Relaxed structures: BaIr

Films of BaIr with (11-20) faces were cut to different thicknesses. Each has the bulk's composition, and bare surfaces. The in-plane lattice was held at the bulk's, and all atoms relaxed.

BaIr (P63/mmc), relaxed in r2SCAN:
{"group": "P6_3/mmc", "cell": {"a": 5.37, "c": 4.844}, "sites": [["Ba", "2c", "1/3", "2/3", 0.25], ["Ir", "2a", 0, 0, 0]]}

BaIr (P63/mmc), relaxed in PBEsol:
{"group": "P6_3/mmc", "cell": {"a": 5.271, "c": 4.831}, "sites": [["Ba", "2c", "1/3", "2/3", 0.25], ["Ir", "2a", 0, 0, 0]]}

The (11-20) surface of BaIr (P63/mmc), 5.3 Å film, relaxed in r2SCAN:
8
Lattice="9.301 0 0 0 4.8436 0 0 0 15.6338" pbc="T T F"
Ba 2.325 1.211 6.069
Ba 6.976 3.633 6.069
Ir 0 0 7.817
Ir 4.65 0 7.817
Ir 0 2.422 7.817
Ir 4.65 2.422 7.817
Ba 6.976 1.211 9.565
Ba 2.325 3.633 9.565

The (11-20) surface of BaIr (P63/mmc), 5.3 Å film, relaxed in PBEsol:
8
Lattice="9.13 0 0 0 4.8314 0 0 0 15.6338" pbc="T T F"
Ba 2.283 1.208 6.088
Ba 6.847 3.624 6.088
Ir 0 0 7.816
Ir 4.565 0 7.818
Ir 0 2.416 7.816
Ir 4.565 2.416 7.818
Ba 6.848 1.208 9.545
Ba 2.282 3.624 9.545

The (11-20) surface of BaIr (P63/mmc), 7.9 Å film, relaxed in r2SCAN:
12
Lattice="9.301 0 0 0 4.8436 0 0 0 18.2675" pbc="T T F"
Ba 1.808 1.211 6.429
Ba 7.493 3.633 6.429
Ir 4.65 0 6.597
Ir 4.65 2.422 6.597
Ir 0 0 9.134
Ba 6.192 1.211 9.134
Ir 0 2.422 9.134
Ba 3.109 3.633 9.134
Ir 4.65 0 11.671
Ir 4.65 2.422 11.671
Ba 1.808 1.211 11.839
Ba 7.493 3.633 11.839

The (11-20) surface of BaIr (P63/mmc), 7.9 Å film, relaxed in PBEsol:
12
Lattice="9.13 0 0 0 4.8314 0 0 0 18.2675" pbc="T T F"
Ba 1.76 1.208 6.497
Ba 7.37 3.624 6.497
Ir 4.565 0 6.631
Ir 4.565 2.416 6.631
Ir 0 0 9.134
Ba 6.072 1.208 9.134
Ir 0 2.416 9.134
Ba 3.058 3.624 9.134
Ir 4.565 0 11.636
Ir 4.565 2.416 11.636
Ba 1.76 1.208 11.771
Ba 7.37 3.624 11.771

The (11-20) surface of BaIr (P63/mmc), 10.5 Å film, relaxed in r2SCAN:
16
Lattice="9.301 0 0 0 4.8436 0 0 0 20.9013" pbc="T T F"
Ba 1.842 1.211 6.321
Ba 7.459 3.633 6.321
Ir 4.65 0 6.834
Ir 4.65 2.422 6.834
Ir 0 0 8.784
Ir 0 2.422 8.784
Ba 6.206 1.211 9.296
Ba 3.095 3.633 9.296
Ba 1.555 1.211 11.605
Ba 7.746 3.633 11.605
Ir 4.65 0 12.117
Ir 4.65 2.422 12.117
Ir 0 0 14.067
Ir 0 2.422 14.067
Ba 6.493 1.211 14.581
Ba 2.808 3.633 14.581

The (11-20) surface of BaIr (P63/mmc), 10.5 Å film, relaxed in PBEsol:
16
Lattice="9.13 0 0 0 4.8314 0 0 0 20.9013" pbc="T T F"
Ba 1.798 1.208 6.401
Ba 7.332 3.624 6.401
Ir 4.565 0 6.89
Ir 4.565 2.416 6.89
Ir 0 0 8.815
Ir 0 2.416 8.815
Ba 6.092 1.208 9.323
Ba 3.038 3.624 9.323
Ba 1.527 1.208 11.578
Ba 7.603 3.624 11.578
Ir 4.565 0 12.086
Ir 4.565 2.416 12.086
Ir 0 0 14.011
Ir 0 2.416 14.011
Ba 6.363 1.208 14.5
Ba 2.767 3.624 14.5
